Relaxed structures: Pd5Ni3

The amount of Ag in Pd5Ni3 was varied, by putting it in place of one Ni atom (site 1 of 2) in cells of 32 and 16 atoms. In each cell the atoms and the lattice relaxed.

Pd5Ni3 (P4/mmm), spin-polarized, relaxed in PBEsol:
{"group": "P4/mmm", "cell": {"a": 2.694, "c": 14.457}, "sites": [["Ni", "1a", 0, 0, 0], ["Ni", "2h", 0.5, 0.5, 0.3791], ["Pd", "1b", 0, 0, 0.5], ["Pd", "2g", 0, 0, 0.2592], ["Pd", "2h", 0.5, 0.5, 0.1194]]}

Ag substituting for Ni (site 1 of 2) in Pd5Ni3 (P4/mmm), 8.33% Ag, spin-polarized, relaxed in PBEsol:
{"group": "I4/mmm", "cell": {"a": 5.393, "c": 29.277}, "sites": [["Ag", "2a", 0, 0, 0], ["Ni", "2b", 0, 0, 0.5], ["Ni", "4c", 0, 0.5, 0], ["Ni", "16m", 0.2473, 0.2473, 0.1903], ["Pd", "4d", 0, 0.5, 0.25], ["Pd", "4e", 0, 0, 0.1301], ["Pd", "4e", 0, 0, 0.2508], ["Pd", "4e", 0, 0, 0.3676], ["Pd", "8g", 0, 0.5, 0.1311], ["Pd", "16m", 0.2455, 0.2455, 0.4375]]}

Ag substituting for Ni (site 1 of 2) in Pd5Ni3 (P4/mmm), 16.7% Ag, spin-polarized, relaxed in PBEsol:
{"group": "I4/mmm", "cell": {"a": 3.822, "c": 29.543}, "sites": [["Ag", "2a", 0, 0, 0], ["Ni", "2b", 0, 0, 0.5], ["Ni", "8g", 0, 0.5, 0.191], ["Pd", "4e", 0, 0, 0.1328], ["Pd", "4e", 0, 0, 0.25], ["Pd", "4e", 0, 0, 0.3673], ["Pd", "8g", 0, 0.5, 0.0649]]}

Ag substituting for Ni (site 1 of 2) in Pd5Ni3 (P4/mmm), 16.7% Ag, spin-polarized, relaxed in r2SCAN:
{"group": "I4/mmm", "cell": {"a": 3.878, "c": 29.451}, "sites": [["Ag", "2a", 0, 0, 0], ["Ni", "2b", 0, 0, 0.5], ["Ni", "8g", 0, 0.5, 0.1908], ["Pd", "4e", 0, 0, 0.1333], ["Pd", "4e", 0, 0, 0.2501], ["Pd", "4e", 0, 0, 0.3664], ["Pd", "8g", 0, 0.5, 0.0649]]}
